Relaxed structures from a DFT study of Zn on In's site in In2O3 (Ia-3)

They can include metastable forms and reference structures, such as a clean host or a free molecule. Learned potentials proposed many of the starting structures, and made any amorphous part.

A periodic cell (In63O96Zn, charge +1), relaxed in r2SCAN:
160
Lattice="-10.1568 -10.1568 0 -10.1568 0 -10.1568 0 -10.1568 -10.1568" pbc="T T T"
O -11.545 -11.498 -19.333
O -14.271 -13.81 -18.971
O -16.577 -16.208 -18.89
O -9.033 -10.683 -18.352
In -13.056 -15.253 -17.777
In -12.4 -10.158 -17.775
In -10.226 -7.606 -17.506
In -15.262 -12.704 -17.436
O -9.016 -9.65 -17.219
O -16.596 -14.287 -16.653
O -13.929 -11.128 -16.661
O -16.294 -18.887 -16.565
O -14.283 -16.681 -16.574
O -11.215 -11.611 -16.555
O -18.916 -16.738 -16.247
O -13.827 -13.9 -16.214
O -11.537 -8.819 -16.218
In -10.199 -10.22 -15.258
In -12.694 -17.439 -15.241
In -15.226 -15.229 -15.237
In -10.156 -15.24 -15.226
In -17.785 -13.051 -15.224
In -12.742 -12.372 -15.211
In -7.534 -7.924 -15.189
In -10.163 -5.105 -15.235
O -13.815 -18.975 -14.269
O -11.589 -13.899 -14.265
O -8.748 -11.493 -14.292
O -13.806 -8.822 -14.284
O -16.643 -16.548 -14.25
O -9.171 -8.747 -14.042
O -11.123 -16.665 -13.897
O -16.202 -13.808 -13.894
O -14.279 -11.571 -13.892
O -11.121 -6.52 -13.906
O -13.887 -16.202 -13.814
O -18.98 -14.286 -13.81
O -8.807 -14.255 -13.815
O -11.512 -11.137 -13.804
O -6.404 -9.177 -13.787
In -15.211 -17.763 -13.027
In -10.159 -12.704 -13.041
In -17.427 -15.234 -12.695
In -12.347 -15.235 -12.696
In -13.043 -10.151 -12.694
In -7.955 -10.176 -12.725
In -2.887 -10.163 -12.698
In -12.355 -5.079 -12.697
In -10.159 -17.767 -12.35
In -15.212 -12.706 -12.363
In -10.15 -7.618 -12.387
In -5.074 -12.7 -12.349
O -11.514 -19.333 -11.589
O -8.807 -16.215 -11.577
O -13.887 -14.268 -11.578
O -16.561 -11.135 -11.603
O -6.423 -11.131 -11.59
O -11.485 -9.177 -11.605
O -8.823 -6.029 -11.583
O -11.124 -13.806 -11.496
O -9.184 -11.576 -11.513
O -14.257 -8.729 -11.503
O -4.123 -8.742 -11.498
O -6.045 -6.505 -11.497
O -11.123 -3.639 -11.488
O -19.327 -11.567 -11.353
O -8.731 -8.802 -11.197
O -11.59 -16.572 -11.127
O -16.645 -13.921 -11.14
O -6.501 -13.897 -11.124
O -13.816 -11.495 -11.121
O -3.652 -11.493 -11.11
O -11.573 -6.412 -11.138
In -10.156 -15.231 -10.166
In -12.694 -13.031 -10.152
In -17.693 -12.387 -10.199
In -7.623 -12.357 -10.162
In -10.154 -10.155 -10.175
In -5.101 -10.158 -10.155
In -15.24 -10.146 -10.153
In -12.69 -7.954 -10.162
In -2.586 -7.942 -10.18
In -7.629 -7.263 -10.168
In -10.163 -5.053 -10.158
In -5.07 -5.083 -10.153
In -12.704 -2.878 -10.151
In -7.598 -17.451 -10.148
In -0.047 -10.097 -10.137
O -8.735 -13.895 -9.184
O -11.572 -11.493 -9.189
O -16.641 -8.828 -9.182
O -6.533 -8.806 -9.193
O -13.814 -6.425 -9.191
O -3.67 -6.412 -9.179
O -8.759 -3.579 -9.146
O -9.197 -16.662 -8.829
O -14.283 -13.787 -8.818
O -16.294 -11.581 -8.824
O -6.063 -11.581 -8.815
O -11.109 -8.722 -8.83
O -1.059 -8.706 -8.838
O -9.191 -6.444 -8.819
O -11.504 -14.268 -8.73
O -8.824 -11.124 -8.742
O -13.887 -9.192 -8.726
O -3.772 -9.185 -8.73
O -6.44 -6.027 -8.738
O -11.51 -4.112 -8.728
In -10.155 -12.704 -7.959
In -15.253 -7.633 -7.961
In -5.105 -7.609 -7.956
In -10.227 -2.554 -7.89
In -7.963 -15.259 -7.631
Zn -17.146 -10.155 -7.616
In -12.338 -10.157 -7.618
In -7.29 -10.157 -7.618
In -7.963 -5.055 -7.604
In -2.899 -5.061 -7.615
In -10.156 -7.61 -7.277
In -5.096 -2.523 -7.273
O -13.887 -11.12 -6.509
O -8.825 -9.191 -6.494
O -11.504 -6.046 -6.505
O -1.352 -6.048 -6.509
O -6.42 -4.106 -6.502
O -9.191 -13.871 -6.416
O -11.109 -11.593 -6.406
O -6.064 -8.734 -6.421
O -4.113 -6.503 -6.421
O -9.198 -3.651 -6.406
O -8.736 -6.42 -6.051
O -6.483 -1.329 -6.05
O -6.533 -11.508 -6.043
O -11.573 -8.822 -6.047
O -3.657 -3.732 -6.045
In -12.69 -12.36 -5.073
In -10.154 -10.159 -5.06
In -5.101 -10.156 -5.08
In -7.623 -7.957 -5.074
In -2.545 -7.282 -5.087
In -5.077 -5.075 -5.075
In -7.598 -2.864 -5.087
In -5.083 -0.01 -5.081
O -6.5 -6.419 -4.111
O -1.416 -3.746 -4.099
O -8.73 -11.512 -4.039
O -9.184 -8.737 -3.723
O -3.729 -6.051 -3.659
O -6.044 -3.653 -3.735
O -4.1 -1.427 -3.732
O -11.485 -11.138 -3.63
O -6.422 -9.183 -3.645
In -5.073 -7.614 -2.887
In -10.15 -12.696 -2.849
In -7.955 -10.138 -2.51
In -7.273 -5.08 -2.539
O -3.73 -4.108 -1.421
O -6.045 -6.507 -1.343
O -8.75 -8.821 -0.944
In -5.078 -5.083 -0.004

A periodic cell (In63O96Zn, charge +3, atomic moments summing to 1.8 μB), relaxed in r2SCAN:
160
Lattice="-10.1568 -10.1568 0 -10.1568 0 -10.1568 0 -10.1568 -10.1568" pbc="T T T"
O -11.462 -11.503 -19.315
O -14.262 -13.815 -18.976
O -16.578 -16.24 -18.9
O -9.008 -10.642 -18.285
In -13.059 -15.262 -17.775
In -12.371 -10.157 -17.774
In -10.266 -7.517 -17.537
In -15.249 -12.703 -17.442
O -8.98 -9.7 -17.294
O -16.58 -14.292 -16.662
O -13.896 -11.135 -16.664
O -16.331 -18.896 -16.58
O -14.294 -16.702 -16.564
O -11.172 -11.596 -16.539
O -18.919 -16.755 -16.264
O -13.817 -13.91 -16.219
O -11.455 -8.812 -16.234
In -12.685 -17.444 -15.236
In -15.219 -15.223 -15.23
In -17.775 -13.045 -15.233
In -12.734 -12.385 -15.208
In -10.231 -10.221 -15.168
In -5.062 -10.167 -15.203
In -10.151 -5.097 -15.227
In -7.562 -7.9 -15.149
O -13.817 -18.974 -14.269
O -11.578 -13.905 -14.264
O -8.729 -11.491 -14.292
O -13.775 -8.825 -14.294
O -16.635 -16.545 -14.248
O -9.169 -8.757 -14.02
O -11.126 -16.668 -13.898
O -16.2 -13.807 -13.898
O -14.268 -11.57 -13.895
O -11.105 -6.524 -13.909
O -13.883 -16.205 -13.817
O -18.968 -14.281 -13.813
O -8.804 -14.262 -13.809
O -11.514 -11.164 -13.77
O -6.401 -9.174 -13.802
In -15.2 -17.757 -13.016
In -10.146 -12.722 -13.026
In -17.422 -15.235 -12.696
In -12.35 -15.235 -12.696
In -13.041 -10.151 -12.69
In -7.938 -10.174 -12.703
In -2.884 -10.163 -12.701
In -12.344 -5.078 -12.697
In -10.145 -17.749 -12.365
In -15.201 -12.713 -12.375
In -10.148 -7.617 -12.371
In -5.063 -12.703 -12.342
O -11.515 -19.306 -11.622
O -8.804 -16.208 -11.583
O -13.884 -14.266 -11.575
O -16.559 -11.14 -11.589
O -6.398 -11.131 -11.589
O -11.482 -9.18 -11.602
O -8.811 -6.032 -11.579
O -11.126 -13.804 -11.494
O -9.169 -11.576 -11.515
O -14.254 -8.723 -11.503
O -4.111 -8.742 -11.496
O -6.043 -6.507 -11.493
O -11.106 -3.634 -11.485
O -19.325 -11.556 -11.373
O -8.725 -8.802 -11.188
O -11.578 -16.566 -11.127
O -16.636 -13.924 -11.143
O -6.493 -13.903 -11.126
O -13.818 -11.496 -11.121
O -3.62 -11.488 -11.099
O -11.569 -6.409 -11.138
In -10.233 -20.252 -10.225
In -7.614 -17.443 -10.157
In -15.22 -15.247 -10.161
In -10.154 -15.211 -10.175
In -12.686 -13.028 -10.156
In -17.72 -12.412 -10.241
In -7.61 -12.356 -10.157
In -10.148 -10.156 -10.169
In -15.219 -10.146 -10.188
In -12.676 -7.952 -10.162
In -2.577 -7.928 -10.183
In -7.618 -7.268 -10.159
In -15.226 -5.085 -10.169
In -10.151 -5.06 -10.166
In -12.689 -2.882 -10.156
In -5.083 -10.153 -10.147
O -8.726 -13.892 -9.184
O -11.574 -11.49 -9.187
O -6.513 -8.803 -9.187
O -13.811 -6.428 -9.191
O -3.659 -6.402 -9.174
O -16.662 -8.871 -9.135
O -8.763 -3.561 -9.129
O -1.016 -8.719 -8.852
O -9.189 -16.639 -8.844
O -14.297 -13.768 -8.828
O -16.334 -11.571 -8.81
O -6.049 -11.577 -8.818
O -11.116 -8.721 -8.828
O -9.183 -6.439 -8.817
O -11.507 -14.264 -8.729
O -8.818 -11.125 -8.742
O -13.909 -9.199 -8.727
O -3.739 -9.178 -8.727
O -6.424 -6.021 -8.729
O -11.52 -4.134 -8.739
In -10.151 -12.701 -7.956
In -15.227 -7.614 -7.972
In -5.092 -7.61 -7.95
In -10.267 -2.641 -7.856
In -7.952 -15.249 -7.632
Zn -16.978 -10.155 -7.616
In -12.339 -10.157 -7.618
In -7.284 -10.157 -7.618
In -7.953 -5.064 -7.603
In -2.902 -5.05 -7.617
In -10.152 -7.613 -7.28
In -5.071 -2.542 -7.265
O -13.911 -11.113 -6.509
O -8.818 -9.188 -6.493
O -11.507 -6.05 -6.506
O -1.362 -6.024 -6.498
O -6.422 -4.073 -6.493
O -9.183 -13.874 -6.418
O -11.117 -11.594 -6.408
O -6.05 -8.737 -6.418
O -4.104 -6.497 -6.417
O -9.19 -3.675 -6.39
O -8.728 -6.421 -6.051
O -6.506 -1.286 -6.1
O -6.513 -11.51 -6.049
O -11.575 -8.825 -6.049
O -3.655 -3.727 -6.045
In -12.677 -12.362 -5.073
In -10.148 -10.158 -5.066
In -5.083 -10.16 -5.088
In -7.61 -7.957 -5.078
In -2.53 -7.275 -5.081
In -10.154 -5.102 -5.059
In -5.068 -5.072 -5.068
In -7.615 -2.871 -5.079
O -6.492 -6.411 -4.111
O -1.412 -3.748 -4.099
O -8.724 -11.511 -4.048
O -9.168 -8.736 -3.721
O -3.721 -6.051 -3.656
O -6.046 -3.632 -3.746
O -4.098 -1.433 -3.732
O -11.482 -11.133 -3.634
O -6.397 -9.182 -3.646
In -10.147 -12.696 -2.865
In -5.062 -7.61 -2.894
In -7.938 -10.139 -2.532
In -7.263 -5.079 -2.539
O -3.721 -4.106 -1.424
O -6.045 -6.526 -1.333
O -8.73 -8.822 -0.943

A periodic cell (In63O96Zn, atomic moments summing to 0.9 μB), relaxed in r2SCAN:
160
Lattice="-10.1568 -10.1568 0 -10.1568 0 -10.1568 0 -10.1568 -10.1568" pbc="T T T"
In -20.289 -20.287 -20.299
O -11.543 -11.494 -19.342
O -14.258 -13.805 -18.971
O -16.573 -16.19 -18.889
In -13.045 -15.246 -17.778
In -12.344 -10.157 -17.774
In -15.234 -12.699 -17.429
In -10.134 -7.625 -17.449
O -16.578 -14.267 -16.655
O -13.887 -11.127 -16.659
O -8.764 -9.242 -16.712
O -16.242 -18.941 -16.618
O -14.286 -16.679 -16.58
O -11.127 -11.587 -16.573
O -18.887 -16.597 -16.21
O -13.811 -13.901 -16.203
O -11.541 -8.82 -16.205
In -7.599 -7.988 -15.265
In -12.703 -17.441 -15.239
In -15.239 -15.242 -15.236
In -17.773 -13.041 -15.231
In -12.698 -12.357 -15.229
In -15.23 -10.157 -15.234
In -10.13 -10.183 -15.247
In -10.154 -5.083 -15.237
O -13.826 -18.981 -14.281
O -16.665 -16.587 -14.275
O -11.581 -13.895 -14.263
O -8.732 -11.505 -14.255
O -13.799 -8.817 -14.27
O -11.132 -16.664 -13.895
O -16.201 -13.814 -13.888
O -14.266 -11.581 -13.889
O -9.181 -8.734 -13.919
O -11.118 -6.505 -13.897
O -13.895 -16.207 -13.813
O -18.971 -14.268 -13.809
O -8.811 -14.267 -13.812
O -11.496 -11.124 -13.814
O -6.418 -9.193 -13.819
In -15.237 -17.78 -13.047
In -10.153 -12.698 -13.035
In -17.429 -15.235 -12.696
In -12.356 -15.235 -12.695
In -13.04 -10.16 -12.686
In -7.956 -10.163 -12.703
In -2.884 -10.153 -12.703
In -12.347 -5.078 -12.695
In -10.155 -17.769 -12.355
In -5.072 -12.697 -12.352
In -10.153 -7.618 -12.361
In -15.237 -12.69 -12.344
O -11.495 -19.344 -11.577
O -8.812 -16.204 -11.578
O -13.895 -14.262 -11.577
O -16.576 -11.121 -11.571
O -6.414 -11.123 -11.58
O -11.492 -9.186 -11.584
O -8.814 -6.045 -11.581
O -11.132 -13.806 -11.497
O -19.338 -11.576 -11.472
O -9.184 -11.579 -11.494
O -14.264 -8.729 -11.499
O -4.109 -8.73 -11.501
O -6.044 -6.499 -11.502
O -11.118 -3.652 -11.494
O -11.582 -16.574 -11.127
O -16.666 -13.883 -11.115
O -6.497 -13.891 -11.123
O -13.829 -11.488 -11.108
O -3.643 -11.496 -11.121
O -8.727 -8.814 -11.14
O -11.575 -6.42 -11.126
In -10.157 -15.23 -10.16
In -12.702 -13.028 -10.152
In -7.613 -12.351 -10.157
In -10.152 -10.155 -10.157
In -5.073 -10.156 -10.156
In -12.695 -7.961 -10.154
In -2.541 -7.955 -10.16
In -7.616 -7.272 -10.159
In -15.229 -5.078 -10.157
In -10.155 -5.074 -10.153
In -5.081 -5.071 -10.153
In -12.683 -2.879 -10.152
In -7.606 -17.44 -10.148
In -17.757 -12.327 -10.127
In -15.262 -10.126 -10.132
O -8.733 -13.889 -9.188
O -11.574 -11.495 -9.188
O -16.681 -8.818 -9.174
O -6.499 -8.813 -9.19
O -13.813 -6.422 -9.189
O -3.654 -6.411 -9.187
O -8.73 -3.717 -9.18
O -9.188 -16.652 -8.822
O -14.286 -13.788 -8.81
O -6.041 -11.58 -8.813
O -16.246 -11.527 -8.769
O -11.116 -8.732 -8.816
O -0.971 -8.727 -8.816
O -9.185 -6.495 -8.814
O -11.505 -14.262 -8.732
O -8.81 -11.124 -8.731
O -13.882 -9.186 -8.733
O -3.73 -9.186 -8.731
O -6.421 -6.046 -8.735
O -11.491 -4.103 -8.721
O -8.767 -0.919 -8.682
In -10.155 -12.695 -7.961
In -15.262 -7.641 -7.979
In -5.076 -7.613 -7.961
In -10.136 -2.532 -7.942
In -7.959 -15.236 -7.623
Zn -17.466 -10.162 -7.617
In -12.351 -10.157 -7.617
In -7.269 -10.156 -7.617
In -7.958 -5.078 -7.61
In -2.888 -5.067 -7.612
In -10.155 -7.618 -7.272
In -5.105 -2.515 -7.255
O -13.883 -11.127 -6.501
O -8.81 -9.189 -6.5
O -1.333 -6.055 -6.514
O -11.504 -6.05 -6.501
O -6.416 -4.122 -6.501
O -9.185 -13.817 -6.419
O -11.116 -11.582 -6.417
O -6.041 -8.733 -6.42
O -4.101 -6.506 -6.419
O -9.188 -3.659 -6.412
O -6.526 -1.337 -6.061
O -6.5 -11.5 -6.043
O -11.575 -8.818 -6.045
O -8.734 -6.424 -6.045
O -3.657 -3.733 -6.045
In -12.695 -12.351 -5.079
In -10.153 -10.158 -5.075
In -7.612 -7.961 -5.077
In -2.526 -7.278 -5.083
In -10.156 -5.082 -5.073
In -5.072 -5.078 -5.076
In -7.605 -2.873 -5.084
In -5.104 -0.029 -5.101
O -8.727 -11.499 -4.094
O -6.496 -6.422 -4.11
O -1.418 -3.736 -4.108
O -6.413 -9.189 -3.653
O -9.184 -8.733 -3.736
O -3.725 -6.05 -3.657
O -6.041 -3.658 -3.733
O -4.107 -1.426 -3.734
O -11.493 -11.127 -3.648
In -10.152 -12.695 -2.873
In -5.07 -7.615 -2.882
In -7.954 -10.15 -2.532
In -7.271 -5.078 -2.538
O -3.726 -4.106 -1.42
O -6.042 -6.499 -1.344
O -8.734 -8.808 -0.977

A periodic cell (In31O48Zn, charge +3, net moment 2 μB), relaxed in HSE06:
80
Lattice="0 0 -10.1568 0 10.1568 0 10.1568 0 0" pbc="T T T"
In 7.628 7.284 -10.155
O 6.488 3.747 -9.181
O 8.864 8.817 -9.155
O 3.675 1.284 -9.124
O 1.393 6.608 -9.125
O 9.149 1.453 -8.865
O 0.963 3.752 -8.84
O 6.019 6.532 -8.825
O 3.982 8.745 -8.811
O 6.41 0.966 -8.728
O 3.717 4.087 -8.746
O 8.773 6.027 -8.741
O 1.151 9.694 -8.11
In 5.085 2.562 -7.971
In 10.037 7.493 -7.851
Zn 3.427 0.002 -7.616
In 7.964 0 -7.618
In 2.209 5.079 -7.618
In 7.227 5.078 -7.618
In 10.038 2.663 -7.386
In 5.084 7.596 -7.265
O 1.177 0.44 -7.154
O 8.774 4.129 -6.495
O 3.717 6.071 -6.49
O 6.41 9.192 -6.507
O 3.984 1.415 -6.422
O 6.019 3.625 -6.41
O 0.962 6.404 -6.396
O 9.149 8.704 -6.371
O 8.872 1.339 -6.082
O 1.394 3.546 -6.112
O 6.487 6.41 -6.055
O 3.675 8.875 -6.11
In 7.63 2.872 -5.082
In 5.093 5.094 -5.062
In 2.531 7.269 -5.077
In 2.599 2.262 -4.983
In 0 5.036 -5.049
In 7.597 7.92 -5.048
In 10.076 10.089 -4.985
In 5.107 10.151 -5.045
O 6.528 1.334 -4.133
O 3.684 3.775 -4.087
O 8.743 6.399 -4.093
O 1.427 8.8 -4.078
O 1.009 1.385 -3.845
O 9.201 3.629 -3.752
O 6.44 4.102 -3.664
O 1.351 6.036 -3.659
O 4.109 6.527 -3.75
O 6.061 8.735 -3.73
O 3.771 0.991 -3.646
O 8.811 9.139 -3.592
In 5.12 2.564 -2.868
In 0.017 7.587 -2.858
In 2.236 0 -2.539
In 7.268 0 -2.539
In 2.894 5.079 -2.539
In 7.963 5.078 -2.539
In 0.017 2.569 -2.221
In 5.12 7.594 -2.21
O 8.81 1.017 -1.487
O 1.351 4.12 -1.42
O 6.439 6.055 -1.415
O 3.769 9.166 -1.431
O 6.061 1.422 -1.348
O 4.109 3.631 -1.329
O 9.2 6.527 -1.328
O 1.008 8.77 -1.236
O 1.427 1.355 -1.002
O 8.743 3.757 -0.987
O 3.683 6.383 -0.992
O 6.525 8.823 -0.946
In 10.075 0.065 -0.095
In 2.598 7.896 -0.094
In 5.106 0.006 -0.033
In 7.597 2.237 -0.031
In 2.531 2.887 -0.002
In 0 5.12 -0.031
In 5.093 5.064 -0.017

A periodic cell (In31O48Zn, charge +2, net moment 1 μB), relaxed in HSE06:
80
Lattice="0 0 -10.1568 0 10.1568 0 10.1568 0 0" pbc="T T T"
In 7.621 7.286 -10.147
O 3.683 1.347 -9.196
O 6.485 3.741 -9.181
O 8.855 8.815 -9.153
O 1.389 6.604 -9.124
O 9.158 1.453 -8.869
O 0.967 3.747 -8.845
O 6.027 6.531 -8.815
O 3.992 8.739 -8.822
O 6.421 0.969 -8.727
O 3.721 4.122 -8.748
O 8.775 6.02 -8.741
O 1.117 9.658 -8.137
In 5.052 2.544 -7.964
In 10.037 7.49 -7.848
Zn 3.326 0.006 -7.61
In 7.957 -0.001 -7.619
In 2.213 5.08 -7.619
In 7.215 5.08 -7.617
In 10.038 2.67 -7.39
In 5.051 7.618 -7.269
O 1.187 0.4 -7.176
O 8.777 4.136 -6.495
O 3.722 6.037 -6.486
O 6.421 9.193 -6.506
O 4.002 1.429 -6.403
O 6.033 3.629 -6.418
O 0.966 6.408 -6.392
O 9.154 8.703 -6.365
O 8.88 1.34 -6.089
O 1.392 3.546 -6.116
O 6.485 6.42 -6.053
O 3.684 8.815 -6.035
In 7.627 2.871 -5.088
In 5.098 5.091 -5.07
In 2.562 7.28 -5.068
In 5.076 10.149 -5.067
In 2.628 2.26 -5.004
In 0.009 5.04 -5.048
In 7.586 7.925 -5.045
In 10.076 10.089 -4.982
O 6.528 1.331 -4.144
O 3.688 3.777 -4.091
O 8.745 6.401 -4.091
O 1.414 8.803 -4.059
O 1.014 1.393 -3.866
O 9.205 3.63 -3.755
O 6.447 4.101 -3.665
O 1.358 6.04 -3.655
O 4.125 6.509 -3.732
O 6.061 8.74 -3.726
O 3.773 0.998 -3.623
O 8.807 9.142 -3.587
In 5.125 2.561 -2.87
In 0.02 7.591 -2.851
In 2.236 0.001 -2.539
In 7.253 0 -2.538
In 2.906 5.08 -2.538
In 7.964 5.079 -2.539
In 0.02 2.566 -2.228
In 5.122 7.601 -2.205
O 8.806 1.017 -1.492
O 6.061 1.419 -1.351
O 1.358 4.117 -1.424
O 6.445 6.057 -1.413
O 3.769 9.163 -1.449
O 4.124 3.651 -1.345
O 9.202 6.527 -1.324
O 1.011 8.761 -1.218
O 1.412 1.353 -1.021
O 8.746 3.756 -0.989
O 3.686 6.386 -0.984
O 6.52 8.828 -0.934
In 10.07 0.061 -0.101
In 2.623 7.902 -0.068
In 5.073 0.014 -0.008
In 7.587 2.235 -0.031
In 2.561 2.877 -0.011
In 0.009 5.119 -0.032
In 5.096 5.069 -0.007

A periodic cell (In31O48Zn, charge +1), relaxed in HSE06:
80
Lattice="0 0 -10.1568 0 10.1568 0 10.1568 0 0" pbc="T T T"
In 5.069 0.01 -10.154
In 7.621 7.287 -10.143
O 3.685 1.357 -9.205
O 6.489 3.742 -9.181
O 8.793 8.82 -9.172
O 1.404 6.594 -9.138
O 9.124 1.469 -8.857
O 0.966 3.725 -8.832
O 6.037 6.521 -8.81
O 4.017 8.734 -8.831
O 6.41 0.966 -8.727
O 3.722 4.126 -8.744
O 8.804 6.047 -8.733
O 1.118 9.647 -8.186
In 5.047 2.53 -7.961
In 10.095 7.587 -7.884
Zn 3.16 0.002 -7.616
In 2.198 5.079 -7.619
In 7.251 5.079 -7.618
In 7.947 10.155 -7.618
In 10.095 2.569 -7.353
In 5.046 7.628 -7.275
O 1.131 0.491 -7.072
O 8.804 4.109 -6.504
O 3.722 6.03 -6.492
O 6.41 9.19 -6.508
O 4.02 1.427 -6.402
O 6.04 3.636 -6.425
O 0.966 6.43 -6.404
O 9.126 8.687 -6.38
O 8.802 1.335 -6.066
O 1.405 3.56 -6.101
O 6.489 6.415 -6.054
O 3.686 8.801 -6.029
In 7.624 2.867 -5.093
In 0.004 5.046 -5.067
In 5.099 5.086 -5.078
In 2.562 7.276 -5.074
In 7.592 7.931 -5.054
In 5.07 10.147 -5.081
In 10.125 10.085 -5.079
In 2.635 2.24 -5.02
O 6.514 1.334 -4.128
O 3.689 3.768 -4.09
O 8.745 6.403 -4.092
O 1.419 8.798 -4.057
O 1.011 1.392 -3.879
O 9.208 3.633 -3.75
O 6.449 4.102 -3.665
O 1.356 6.037 -3.661
O 4.128 6.503 -3.733
O 6.07 8.74 -3.731
O 3.767 0.989 -3.621
O 8.829 9.161 -3.622
In 5.125 2.55 -2.87
In 0.017 7.608 -2.855
In 2.22 0 -2.54
In 7.279 0.001 -2.54
In 2.903 5.079 -2.538
In 7.973 5.077 -2.539
In 0.016 2.548 -2.225
In 5.121 7.608 -2.207
O 8.829 0.994 -1.457
O 3.765 9.17 -1.456
O 1.355 4.118 -1.42
O 6.448 6.055 -1.415
O 6.07 1.417 -1.347
O 4.129 3.654 -1.346
O 9.207 6.524 -1.33
O 1.01 8.764 -1.202
O 1.418 1.359 -1.023
O 8.745 3.753 -0.987
O 3.688 6.391 -0.987
O 6.512 8.823 -0.953
In 2.633 7.919 -0.056
In 10.123 0.068 -0.001
In 7.59 2.227 -0.025
In 2.561 2.881 -0.006
In 0.004 5.111 -0.013
In 5.099 5.071 -0.001

A periodic cell (In31O48Zn, charge -1), relaxed in HSE06:
80
Lattice="0 0 -10.1568 0 10.1568 0 10.1568 0 0" pbc="T T T"
In 0.001 5.079 -10.155
In 5.072 5.081 -10.154
In 7.613 7.279 -10.152
In 0.026 0.003 -10.134
In 5.05 0.005 -10.128
In 2.549 2.866 -10.147
In 2.552 7.993 -10.118
O 3.653 1.348 -9.185
O 6.492 3.732 -9.188
O 1.424 6.418 -9.189
O 8.733 8.818 -9.189
O 9.187 1.427 -8.817
O 0.968 3.656 -8.817
O 6.048 6.501 -8.812
O 4.111 8.74 -8.819
O 6.433 0.972 -8.737
O 3.732 4.119 -8.736
O 8.815 6.055 -8.735
O 1.356 9.199 -8.722
In 5.048 2.51 -7.957
In 0.027 7.643 -7.968
In 7.963 -0.001 -7.62
In 2.19 5.078 -7.62
In 7.269 5.078 -7.619
Zn 2.854 10.151 -7.619
In 0.029 2.511 -7.271
In 5.049 7.646 -7.283
O 1.358 0.955 -6.517
O 8.816 4.1 -6.505
O 3.733 6.038 -6.504
O 6.433 9.183 -6.502
O 4.114 1.417 -6.419
O 6.048 3.655 -6.429
O 0.969 6.499 -6.423
O 9.186 8.728 -6.423
O 8.734 1.338 -6.052
O 1.424 3.737 -6.051
O 6.492 6.423 -6.052
O 3.651 8.81 -6.056
In 2.552 2.162 -5.123
In 7.613 2.877 -5.088
In 0.001 5.076 -5.085
In 5.073 5.074 -5.086
In 2.549 7.29 -5.093
In 7.611 7.965 -5.082
In 0.027 10.153 -5.106
In 5.05 10.151 -5.112
O 6.495 1.339 -4.114
O 3.651 3.727 -4.117
O 8.733 6.421 -4.11
O 1.418 8.808 -4.1
O 3.733 0.965 -3.653
O 0.971 1.421 -3.743
O 9.182 3.657 -3.737
O 6.42 4.106 -3.66
O 1.342 6.051 -3.662
O 4.108 6.494 -3.733
O 6.043 8.736 -3.737
O 8.814 9.189 -3.666
In 5.07 2.531 -2.892
In -0.001 7.623 -2.882
In 2.191 -0.001 -2.541
In 2.882 5.078 -2.542
In 7.957 5.078 -2.542
In 7.267 10.156 -2.541
In 0 2.532 -2.201
In 5.07 7.625 -2.192
O 8.814 0.966 -1.418
O 4.108 3.662 -1.351
O 1.343 4.104 -1.421
O 6.42 6.05 -1.423
O 3.733 9.191 -1.43
O 6.044 1.419 -1.346
O 9.183 6.498 -1.346
O 0.971 8.734 -1.34
O 1.418 1.347 -0.983
O 8.732 3.735 -0.974
O 3.651 6.429 -0.967
O 6.494 8.816 -0.968
In 7.611 2.19 -0.001

A periodic cell (In31O48Zn, net moment 1 μB), relaxed in HSE06:
80
Lattice="0 0 -10.1568 0 10.1568 0 10.1568 0 0" pbc="T T T"
In 5.073 5.087 -10.155
In 5.054 0.025 -10.137
In 7.613 7.282 -10.148
In 2.563 7.989 -10.128
O 3.666 1.374 -9.221
O 6.489 3.743 -9.189
O 1.406 6.464 -9.176
O 8.781 8.816 -9.185
O 9.187 1.429 -8.826
O 0.966 3.677 -8.825
O 6.026 6.528 -8.81
O 4.056 8.798 -8.765
O 6.441 0.974 -8.741
O 3.725 4.127 -8.743
O 8.796 6.052 -8.735
O 1.378 9.252 -8.676
In 5.045 2.515 -7.979
In 10.155 7.609 -7.942
In 2.191 5.077 -7.62
In 7.249 5.076 -7.62
Zn 2.871 10.15 -7.619
In 7.969 10.155 -7.62
In 10.156 2.543 -7.298
In 5.046 7.637 -7.26
O 1.383 0.895 -6.567
O 4.063 1.359 -6.47
O 8.798 4.102 -6.506
O 3.725 6.026 -6.495
O 6.441 9.179 -6.499
O 6.029 3.627 -6.43
O 0.966 6.475 -6.415
O 9.187 8.723 -6.416
O 8.782 1.337 -6.057
O 1.407 3.687 -6.065
O 6.489 6.411 -6.05
O 3.666 8.78 -6.019
In 2.566 2.163 -5.114
In 7.614 2.871 -5.093
In 5.074 5.066 -5.085
In 10.152 5.063 -5.079
In 2.549 7.269 -5.074
In 7.606 7.95 -5.07
In 0.005 10.122 -5.079
In 5.056 10.131 -5.104
O 6.495 1.332 -4.134
O 3.653 3.716 -4.129
O 8.736 6.414 -4.104
O 1.414 8.801 -4.077
O 0.98 1.411 -3.784
O 3.738 0.962 -3.666
O 9.183 3.648 -3.743
O 6.424 4.1 -3.667
O 1.342 6.041 -3.66
O 4.112 6.48 -3.72
O 6.047 8.73 -3.726
O 8.811 9.175 -3.651
In 5.079 2.536 -2.897
In 0.001 7.612 -2.869
In 2.204 -0.001 -2.542
In 2.889 5.075 -2.542
In 7.952 5.077 -2.542
In 7.261 10.155 -2.542
In 0.001 2.541 -2.215
In 5.079 7.618 -2.186
O 8.811 0.978 -1.433
O 6.048 1.423 -1.357
O 4.113 3.674 -1.363
O 1.342 4.111 -1.423
O 6.424 6.054 -1.415
O 3.737 9.191 -1.416
O 9.183 6.505 -1.341
O 0.979 8.741 -1.302
O 1.414 1.352 -1.006
O 8.735 3.739 -0.979
O 3.652 6.438 -0.955
O 6.492 8.823 -0.948
In 0.005 0.031 -0.006
In 7.606 2.205 -0.012
In 2.549 2.884 -0.01
In 10.151 5.088 -0.005
